Relaxed structures: InGa2AlP4

In InGa2AlP4, one P atom in 16 (next to 2 Al and 2 Ga) was replaced by N or O. All runs used one cell of 32 atoms, in which the atoms and the lattice relaxed.

InGa2AlP4 (P-4m2), relaxed in PBEsol (VASP):
{"group": "P-4m2", "cell": {"a": 3.924, "c": 11.136}, "sites": [["Al", "1a", 0, 0, 0], ["Ga", "2f", 0.5, 0.5, 0.2407], ["In", "1d", 0, 0, 0.5], ["P", "2g", 0, 0.5, 0.3593], ["P", "2g", 0, 0.5, 0.8797]]}

InGa2AlP4 (P-4m2), relaxed in PBE (CP2K):
{"group": "P-4m2", "cell": {"a": 3.975, "c": 11.285}, "sites": [["Al", "1a", 0, 0, 0], ["Ga", "2f", 0.5, 0.5, 0.2395], ["In", "1d", 0, 0, 0.5], ["P", "2g", 0, 0.5, 0.3588], ["P", "2g", 0, 0.5, 0.8814]]}

N substituting for P (next to 2 Al and 2 Ga) in InGa2AlP4 (P-4m2), 1 in 16, relaxed in PBEsol (VASP):
32
Lattice="0 7.7735 0 -7.7651 0 0 3.8826 3.8868 10.9464" pbc="T T T"
Al -7.483 7.773 0.215
Al -4.165 7.773 0.215
P -1.941 7.773 1.248
P -5.824 3.887 1.325
P -1.941 3.887 1.313
N -5.824 7.773 1.271
Ga -5.824 1.726 2.457
Ga -5.824 6.048 2.457
Ga -1.941 1.903 2.614
Ga -1.941 5.87 2.614
P -3.932 1.874 3.864
P 0.049 1.874 3.864
P -3.932 5.9 3.864
P 0.049 5.9 3.864
In -3.946 3.887 5.36
In 0.063 3.887 5.36
In -3.921 7.774 5.523
In 0.039 7.774 5.523
P -1.941 3.887 6.885
P 1.941 3.887 7.012
P -1.941 7.773 7.024
P 1.941 7.773 7.167
Ga -1.941 5.799 8.285
Ga -1.941 9.748 8.285
Ga 1.941 5.758 8.426
Ga 1.941 9.789 8.426
P -3.824 5.761 9.704
P -0.058 5.761 9.704
P -3.824 9.786 9.704
P -0.058 9.786 9.704
Al -3.861 7.773 10.933
Al -0.022 7.773 10.933

N substituting for P (next to 2 Al and 2 Ga) in InGa2AlP4 (P-4m2), 1 in 16, relaxed in PBE (CP2K):
32
Lattice="0 7.8764 0 -7.8601 0 0 3.9301 3.9382 11.1066" pbc="T T T"
Al -7.58 7.876 0.202
Al -4.21 7.876 0.202
P -5.895 3.938 1.322
P -1.965 3.938 1.32
N -5.895 7.876 1.264
P -1.965 7.876 1.26
Ga -5.895 1.758 2.491
Ga -5.895 6.118 2.491
Ga -1.965 1.925 2.644
Ga -1.965 5.951 2.644
P -3.976 1.902 3.92
P 0.046 1.902 3.92
P -3.976 5.975 3.92
P 0.046 5.975 3.92
In -3.988 3.938 5.446
In 0.058 3.938 5.446
In -3.966 7.876 5.601
In 0.036 7.876 5.601
P -1.965 3.938 7.005
P 1.965 3.938 7.116
P -1.965 7.876 7.131
P 1.965 7.876 7.266
Ga -1.965 5.879 8.421
Ga -1.965 9.874 8.421
Ga 1.965 5.833 8.549
Ga 1.965 9.919 8.549
P -3.874 5.845 9.86
P -0.056 5.845 9.86
P -3.874 9.908 9.86
P -0.056 9.908 9.86
Al -3.911 7.876 11.097
Al -0.019 7.876 11.097

O substituting for P (next to 2 Al and 2 Ga) in InGa2AlP4 (P-4m2), 1 in 16, relaxed in PBEsol (VASP):
32
Lattice="0 7.8416 0 -7.7564 0 0 3.8782 3.9208 11.0142" pbc="T T T"
Al -7.475 7.842 0.174
Al -4.159 7.842 0.174
O -5.817 7.842 1.041
P -5.817 3.921 1.284
P -1.939 3.921 1.338
P -1.939 7.842 1.254
Ga -1.939 1.919 2.618
Ga -5.817 1.955 2.565
Ga -5.817 5.887 2.565
Ga -1.939 5.923 2.618
P -3.901 1.918 3.918
P 0.023 1.918 3.918
P -3.901 5.923 3.918
P 0.023 5.923 3.918
In -3.898 3.921 5.447
In 0.02 3.921 5.447
In -3.922 7.842 5.542
In 0.044 7.842 5.542
P -1.939 3.921 7.022
P 1.939 3.921 7.053
P -1.939 7.842 7.059
P 1.939 7.842 7.188
Ga -1.939 5.876 8.36
Ga -1.939 9.808 8.36
Ga 1.939 5.816 8.451
Ga 1.939 9.867 8.451
P -3.839 5.822 9.759
P -0.039 5.822 9.759
P -3.839 9.861 9.759
P -0.039 9.861 9.759
Al 0.013 7.842 10.985
Al 3.865 7.842 10.985

O substituting for P (next to 2 Al and 2 Ga) in InGa2AlP4 (P-4m2), 1 in 16, relaxed in PBE (CP2K):
32
Lattice="0 7.9539 0 -7.8468 0 0 3.9234 3.9769 11.2409" pbc="T T T"
Al -7.558 7.954 0.11
Al -4.212 7.954 0.11
O -5.885 7.954 0.89
P -5.885 3.977 1.306
P -1.962 7.954 1.263
P -1.962 3.977 1.36
Ga -1.962 1.94 2.656
Ga -5.885 2.04 2.681
Ga -5.885 5.914 2.681
Ga -1.962 6.014 2.656
P -3.926 1.96 4.018
P 0.003 1.96 4.018
P -3.926 5.994 4.018
P 0.003 5.994 4.018
In -3.918 3.977 5.594
In -0.005 3.977 5.594
In -3.959 7.954 5.652
In 0.035 7.954 5.652
P -1.962 3.977 7.222
P 1.962 3.977 7.204
P -1.962 7.954 7.209
P 1.962 7.954 7.31
Ga 1.962 5.913 8.609
Ga -1.962 5.975 8.555
Ga -1.962 9.932 8.555
Ga 1.962 9.995 8.609
P -3.896 5.931 9.963
P -0.028 5.931 9.963
P -3.896 9.977 9.963
P -0.028 9.977 9.963
Al 0.019 7.954 11.226
Al 3.904 7.954 11.226
